Relaxed structures: AgCuAsO4

Shear strain was applied to AgCuAsO4 between [100] and [001]. The strain is the decrease of the right angle between them, in hundredths of a radian. Only the atoms relaxed in the strained cells.

AgCuAsO4 (I-4), spin-polarized, relaxed in r2SCAN+D3(BJ) (our DFT code):
{"group": "I-4", "cell": {"a": 5.667, "c": 5.746}, "sites": [["Ag", "2a", 0, 0, 0], ["As", "2d", 0, 0.5, 0.75], ["Cu", "2b", 0, 0, 0.5], ["O", "8g", 0.1451, 0.7015, 0.5846]]}

AgCuAsO4 (I-4), spin-polarized, relaxed in LDA+U (SIESTA):
{"group": "I-4", "cell": {"a": 5.598, "c": 5.732}, "sites": [["Ag", "2a", 0, 0, 0], ["As", "2d", 0, 0.5, 0.75], ["Cu", "2b", 0, 0, 0.5], ["O", "8g", 0.157, 0.7042, 0.5849]]}

AgCuAsO4 (I-4), +1.5% shear strain between [100] and [001], spin-polarized, relaxed in r2SCAN (our DFT code) (doubtful: two programs disagree under PBEsol):
7
Lattice="-2.8113 2.9246 -2.8333 2.8554 2.9672 2.8333 2.8113 -2.9246 -2.8333" pbc="T T T"
Cu 2.825 0.021 -2.832
Ag -2.797 2.924 -2.829
O 1.14 -0.523 -2.016
O -0.796 3.474 -1.687
O 3.657 0.541 -1.146
O 1.703 2.444 -0.824
As 2.845 1.494 0.001

AgCuAsO4 (I-4), +1.5% shear strain between [100] and [001], spin-polarized, relaxed in PBEsol (our DFT code) (doubtful: two programs disagree under PBEsol):
7
Lattice="-2.7937 2.8997 -2.8155 2.8374 2.942 2.8155 2.7937 -2.8997 -2.8155" pbc="T T T"
Cu 2.807 0.021 -2.814
Ag -2.782 2.899 -2.811
O 1.126 -0.499 -1.96
O -0.832 3.423 -1.685
O 3.677 0.518 -1.133
O 1.7 2.442 -0.861
As 2.827 1.482 0.002

AgCuAsO4 (I-4), +1.5% shear strain between [100] and [001], spin-polarized, relaxed in r2SCAN+D3(BJ) (our DFT code):
7
Lattice="-2.8116 2.8523 -2.8336 2.8556 2.8939 2.8336 2.8116 -2.8523 -2.8336" pbc="T T T"
Cu 2.826 0.021 -2.832
Ag -2.798 2.853 -2.829
O 1.135 -0.485 -2.015
O -0.796 3.362 -1.692
O 3.659 0.504 -1.143
O 1.707 2.407 -0.825
As 2.845 1.457 0.002

AgCuAsO4 (I-4), +1.5% shear strain between [100] and [001], spin-polarized, relaxed in HSE06 (our DFT code) (doubtful: it relaxed to a cell whose proportions differ from the given one's by over 8%):
7
Lattice="-2.7727 3.2213 -2.7944 2.8161 3.2682 2.7944 2.7727 -3.2213 -2.7944" pbc="T T T"
Cu 2.786 0.023 -2.793
Ag -2.755 3.221 -2.791
O 1.145 -0.678 -2
O -0.777 3.93 -1.642
O 3.594 0.691 -1.148
O 1.661 2.594 -0.804
As 2.805 1.646 0.001

AgCuAsO4 (I-4), +1.5% shear strain between [100] and [001], spin-polarized, relaxed in HISS (our DFT code) (doubtful: it relaxed to a cell whose proportions differ from the given one's by over 8%):
7
Lattice="-2.7518 3.2396 -2.7733 2.7949 3.2868 2.7733 2.7518 -3.2396 -2.7733" pbc="T T T"
Cu 2.765 0.024 -2.772
Ag -2.734 3.24 -2.77
O 1.137 -0.692 -1.993
O -0.764 3.963 -1.629
O 3.56 0.705 -1.139
O 1.648 2.597 -0.791
As 2.784 1.655 0.001

AgCuAsO4 (I-4), +3% shear strain between [100] and [001], spin-polarized, relaxed in r2SCAN (our DFT code) (doubtful: two programs disagree under PBEsol):
7
Lattice="-2.7893 2.9032 -2.8333 2.8774 2.9885 2.8333 2.7893 -2.9032 -2.8333" pbc="T T T"
Cu 2.817 0.042 -2.83
Ag -2.761 2.902 -2.824
O 1.133 -0.523 -2.02
O -0.77 3.478 -1.688
O 3.661 0.558 -1.147
O 1.718 2.466 -0.827
As 2.856 1.516 0.003

AgCuAsO4 (I-4), +3% shear strain between [100] and [001], spin-polarized, relaxed in PBEsol (our DFT code) (doubtful: two programs disagree under PBEsol):
7
Lattice="-2.7718 2.8786 -2.8155 2.8593 2.9632 2.8155 2.7718 -2.8786 -2.8155" pbc="T T T"
Cu 2.799 0.042 -2.812
Ag -2.748 2.878 -2.807
O 1.12 -0.499 -1.964
O -0.807 3.426 -1.686
O 3.681 0.537 -1.134
O 1.715 2.464 -0.863
As 2.839 1.503 0.004

AgCuAsO4 (I-4), +3% shear strain between [100] and [001], spin-polarized, relaxed in r2SCAN+D3(BJ) (our DFT code):
7
Lattice="-2.7896 2.8315 -2.8336 2.8777 2.9147 2.8336 2.7896 -2.8315 -2.8336" pbc="T T T"
Cu 2.818 0.042 -2.83
Ag -2.762 2.831 -2.824
O 1.128 -0.484 -2.018
O -0.77 3.365 -1.693
O 3.663 0.522 -1.143
O 1.722 2.427 -0.828
As 2.857 1.478 0.003

AgCuAsO4 (I-4), +3% shear strain between [100] and [001], spin-polarized, relaxed in HSE06 (our DFT code):
7
Lattice="-2.7509 3.1978 -2.7944 2.8378 3.2917 2.7944 2.7509 -3.1978 -2.7944" pbc="T T T"
Cu 2.777 0.048 -2.792
Ag -2.716 3.197 -2.787
O 1.14 -0.679 -2.006
O -0.754 3.939 -1.64
O 3.595 0.706 -1.146
O 1.677 2.619 -0.809
As 2.816 1.669 0.002

AgCuAsO4 (I-4), +3% shear strain between [100] and [001], spin-polarized, relaxed in HISS (our DFT code):
7
Lattice="-2.7302 3.216 -2.7733 2.8164 3.3104 2.7733 2.7302 -3.216 -2.7733" pbc="T T T"
Cu 2.756 0.048 -2.771
Ag -2.695 3.216 -2.766
O 1.132 -0.694 -1.999
O -0.741 3.973 -1.627
O 3.56 0.719 -1.137
O 1.665 2.623 -0.796
As 2.794 1.679 0.002

AgCuAsO4 (I-4), +4.5% shear strain between [100] and [001], spin-polarized, relaxed in r2SCAN (our DFT code) (doubtful: two programs disagree under PBEsol):
7
Lattice="-2.7673 2.8819 -2.8333 2.8994 3.0098 2.8333 2.7673 -2.8819 -2.8333" pbc="T T T"
Cu 2.809 0.065 -2.829
Ag -2.725 2.879 -2.82
O 1.127 -0.523 -2.024
O -0.745 3.481 -1.689
O 3.664 0.575 -1.147
O 1.734 2.487 -0.83
As 2.868 1.537 0.004

AgCuAsO4 (I-4), +4.5% shear strain between [100] and [001], spin-polarized, relaxed in PBEsol (our DFT code) (doubtful: two programs disagree under PBEsol):
7
Lattice="-2.7499 2.8575 -2.8155 2.8812 2.9843 2.8155 2.7499 -2.8575 -2.8155" pbc="T T T"
Cu 2.791 0.064 -2.81
Ag -2.714 2.855 -2.802
O 1.113 -0.498 -1.967
O -0.781 3.428 -1.688
O 3.685 0.556 -1.135
O 1.731 2.485 -0.866
As 2.85 1.524 0.006

AgCuAsO4 (I-4), +4.5% shear strain between [100] and [001], spin-polarized, relaxed in r2SCAN+D3(BJ) (our DFT code):
7
Lattice="-2.7675 2.8107 -2.8336 2.8997 2.9355 2.8336 2.7675 -2.8107 -2.8336" pbc="T T T"
Cu 2.809 0.063 -2.829
Ag -2.726 2.809 -2.819
O 1.121 -0.483 -2.022
O -0.744 3.368 -1.694
O 3.667 0.54 -1.144
O 1.737 2.448 -0.831
As 2.868 1.499 0.005

AgCuAsO4 (I-4), +4.5% shear strain between [100] and [001], spin-polarized, relaxed in HSE06 (our DFT code):
7
Lattice="-2.7292 3.1743 -2.7944 2.8595 3.3152 2.7944 2.7292 -3.1743 -2.7944" pbc="T T T"
Cu 2.769 0.072 -2.791
Ag -2.677 3.172 -2.783
O 1.135 -0.681 -2.011
O -0.732 3.948 -1.638
O 3.596 0.72 -1.144
O 1.693 2.644 -0.814
As 2.826 1.693 0.003

AgCuAsO4 (I-4), +4.5% shear strain between [100] and [001], spin-polarized, relaxed in HISS (our DFT code):
7
Lattice="-2.7086 3.1924 -2.7733 2.838 3.3341 2.7733 2.7086 -3.1924 -2.7733" pbc="T T T"
Cu 2.747 0.073 -2.769
Ag -2.656 3.191 -2.762
O 1.127 -0.695 -2.005
O -0.719 3.982 -1.625
O 3.561 0.734 -1.134
O 1.681 2.648 -0.801
As 2.805 1.702 0.003

AgCuAsO4 (I-4), +4.5% shear strain between [100] and [001], spin-polarized, relaxed in LDA+U (SIESTA):
7
Lattice="-2.7339 2.804 -2.7991 2.8644 2.9285 2.7991 2.7339 -2.804 -2.7991" pbc="T T T"
Cu 2.773 0.062 -2.793
Ag -2.695 2.804 -2.783
O 1.123 -0.482 -1.93
O -0.8 3.359 -1.661
O 3.69 0.543 -1.148
O 1.7 2.438 -0.887
As 2.834 1.495 0.005
